Relaxed structures: La4InSnSi4

Hydrostatic pressure was applied to La4InSnSi4. The atoms and the lattice relaxed at each pressure.

La4InSnSi4 (P4/m), at 1.5 GPa, relaxed in PBE (VASP):
{"group": "P4/m", "cell": {"a": 7.491, "c": 4.442}, "sites": [["In", "1c", 0.5, 0.5, 0], ["La", "4k", 0.1788, 0.3168, 0.5], ["Si", "4j", 0.1142, 0.6099, 0], ["Sn", "1a", 0, 0, 0]]}

La4InSnSi4 (P4/m), at 3 GPa, relaxed in PBE (VASP):
{"group": "P4/m", "cell": {"a": 7.413, "c": 4.436}, "sites": [["In", "1c", 0.5, 0.5, 0], ["La", "4k", 0.1785, 0.3168, 0.5], ["Si", "4j", 0.1154, 0.6102, 0], ["Sn", "1a", 0, 0, 0]]}

La4InSnSi4 (P4/m), at 4.5 GPa, relaxed in PBE (VASP):
{"group": "P4/m", "cell": {"a": 7.342, "c": 4.429}, "sites": [["In", "1c", 0.5, 0.5, 0], ["La", "4k", 0.178, 0.3168, 0.5], ["Si", "4j", 0.1166, 0.6107, 0], ["Sn", "1a", 0, 0, 0]]}

La4InSnSi4 (P4/m), at 6 GPa, relaxed in PBE (VASP):
{"group": "P4/m", "cell": {"a": 7.281, "c": 4.42}, "sites": [["In", "1c", 0.5, 0.5, 0], ["La", "4k", 0.1777, 0.3168, 0.5], ["Si", "4j", 0.1175, 0.611, 0], ["Sn", "1a", 0, 0, 0]]}
